Crystal record: WTiO4 (P2/c)

The starting structure is that of TiO2 (Pbcn), with 1/2 of the Ti replaced by W in one ordered arrangement.

How was it computed?
We optimised the atoms and lattice with plane-wave PBE in VASP, keeping the symmetry. For comparison we relaxed it with the machine-learned potential MACE-MPA-0.

Computing times, on virtual CPUs of a shared server
Method | k-points | One run
PBE (VASP) | 7×6×7 | 5.9 min on 2 CPUs
MACE-MPA-0 | n/a | under 1 s on 1 CPU
One run is the wall time to compute the 12-atom cell from scratch, at fixed geometry with those k-points, plus any analysis of its bands, orbitals and charges, which differs between methods.

The density of states is a broadened average over interpolated bands, and can be 20% or more from the value at the Fermi level itself.

Where are the atoms?
Monoclinic, P2/c (No. 13), with a = 4.741 Å, b = 5.644 Å, c = 4.894 Å, β = 93.0°
O 4g (0.267, 0.631, 0.410), 4g (0.247, 0.137, 0.411)
Ti 2f (1/2, 0.357, 1/4)
W 2e (0, 0.122, 3/4)

What does the calculation predict?
Property | PBE | MACE-MPA-0
Formation energy (eV/atom) | −2.414 | n/a
Volume per atom (Å³) | 10.90 | 11.37
Bulk modulus (GPa) | n/a | 199
Density of states within 0.4 eV of E_F (states/eV per atom) | 0.35 | n/a
Highest phonon at Γ (cm⁻¹) | 723 | 673

It has no band gap in PBE, and the states at the Fermi level are mainly W d and Ti d.

What is known of its stability?
At 0 K, PBE finds it unstable, with imaginary vibration at the zone centre (down to 89i cm⁻¹).